Crystal record: Sr2Cd3GaSn4 (P-4m2)

Sr2Cd3GaSn4 was modelled from Sr2Ag3AlSn4 (P-4m2) by replacing Al by Ga, then replacing Ag by Cd.

How was it computed?
We optimised the atoms and lattice with plane-wave r2SCAN in VASP, keeping the symmetry. For comparison we relaxed it with PBEsol (VASP) and the machine-learned potential PET-MAD-S 1.6.

Computing times, on virtual CPUs of a shared Intel Xeon server
Method | k-points | One run
r2SCAN (VASP) | 7×7×3 | not given
r2SCAN (GPAW) | 7×7×3 | 8.3 min on 8 CPUs
PBEsol (VASP) | 7×7×3 | not given
r2SCAN-L (VASP) | 7×7×3 | not given
PET-MAD-S 1.6 | n/a | under 1 s on 1 CPU
One run is the wall time to compute the 10-atom cell from scratch, at fixed geometry with those k-points, plus any analysis of its bands, orbitals and charges, which differs between methods.

The density of states is a broadened average over interpolated bands, and can be 20% or more from the value at the Fermi level itself.

Where are the atoms?
The crystal is tetragonal, P-4m2 (No. 115), with a = 4.892 Å, c = 11.732 Å. Its sites are Ga 1b (1/2, 1/2, 0); Sr 2g (1/2, 0, 0.2474); Cd 1a (0, 0, 0), 2g (0, 1/2, 0.3625); Sn 1c (1/2, 1/2, 1/2), 1d (0, 0, 1/2), 2g (0, 1/2, 0.1276).

What is known of its stability?
At 0 K, PET-MAD-S 1.6 finds a vibration that is very soft or unstable.

What does the calculation predict?
Property | Method and value
Formation energy (eV/atom) | r2SCAN gives −0.348, PBEsol gives −0.343, PET-MAD-S 1.6 gives −0.351
Volume per atom (Å³) | r2SCAN gives 28.07, PBEsol gives 27.28, PET-MAD-S 1.6 gives 28.05
Density of states at E_F (states/eV per atom) | r2SCAN gives 0.23, PBEsol gives 0.27

It has no band gap in r2SCAN.